Monoclinic Ta2W2Ru from first principles

Ta2W2Ru was modelled from Ta2W2Mo (C2/m; itself made from W by substitution) by replacing Mo by Ru.

Our DFT code relaxed the cell in r2SCAN, with our DFT code's soft PAW datasets, plane waves to 500 eV, Gaussian smearing of 0.1 eV. A copy was also relaxed with the hybrid HSE06 (our DFT code), PBEsol (our DFT code) and the hybrid HSE03+SOC (our DFT code).

Computing times, on virtual CPUs of a shared AMD EPYC server
Method | k-points | One run
r2SCAN (our DFT code) | 8×8×13 | 1.6 min on 1 CPU
r2SCAN (VASP) | 8×8×13 | not given
PBEsol (our DFT code) | 8×8×13 | 52 s on 1 CPU
MS-B86bl (VASP) | 8×8×13 | not given
r2SCAN+SOC (our DFT code) | 8×8×13 | 84 s on 2 CPUs
HSE03+SOC (our DFT code) | 7×7×11 | 2 min on 16 CPUs
HSE06 (our DFT code) | 7×7×11 | 50 s on 6 CPUs
One run is the wall time to compute the 5-atom cell from scratch, at fixed geometry with those k-points, plus any analysis of its bands, orbitals and charges, which differs between methods.

HSE06 tends to make a metal's bands too wide and its moments too large, so a GGA is often nearer to measurement. HSE03+SOC tends to make a metal's bands too wide and its moments too large, so a GGA is often nearer to measurement. HSE03 is the screened hybrid HSE with about the range that was first printed for it, which is shorter than HSE06's. The density of states is a broadened average over interpolated bands, and can be 20% or more from the value at the Fermi level itself.

The crystal is monoclinic (C2/m). Its primitive cell in fractional coordinates:
a, b, c = 6.941, 6.941, 2.808 Å; α, β, γ = 97.82°, 97.82°, 37.18°
Ru 0 0 0.5
Ta 0.5991 0.5991 0.8978
Ta 0.4009 0.4009 0.1022
W 0.7979 0.7979 0.6909
W 0.2021 0.2021 0.3091

Property | r2SCAN | HSE06 | PBEsol | HSE03+SOC
Formation energy (eV/atom) | −0.077 | −0.097 | −0.065 | n/a
Volume per atom (Å³) | 16.18 | 16.10 | 15.93 | 16.15
Bulk modulus (GPa) | n/a | n/a | 274 | n/a
Density of states at E_F (states/eV per atom) | 0.69 | 0.56 | 0.73 | 0.60
Shear modulus (GPa) | n/a | n/a | 117 | n/a
Debye temperature from elasticity (K) | n/a | n/a | 344 | n/a
Highest phonon at Γ (cm⁻¹) | 201 | 206 | 202 | n/a

It has no band gap in r2SCAN, and the states at the Fermi level are mainly Ta d, W d and Ru d. It has none in HSE03+SOC or HSE06 either.

At 0 K, r2SCAN finds no imaginary vibration at the zone centre.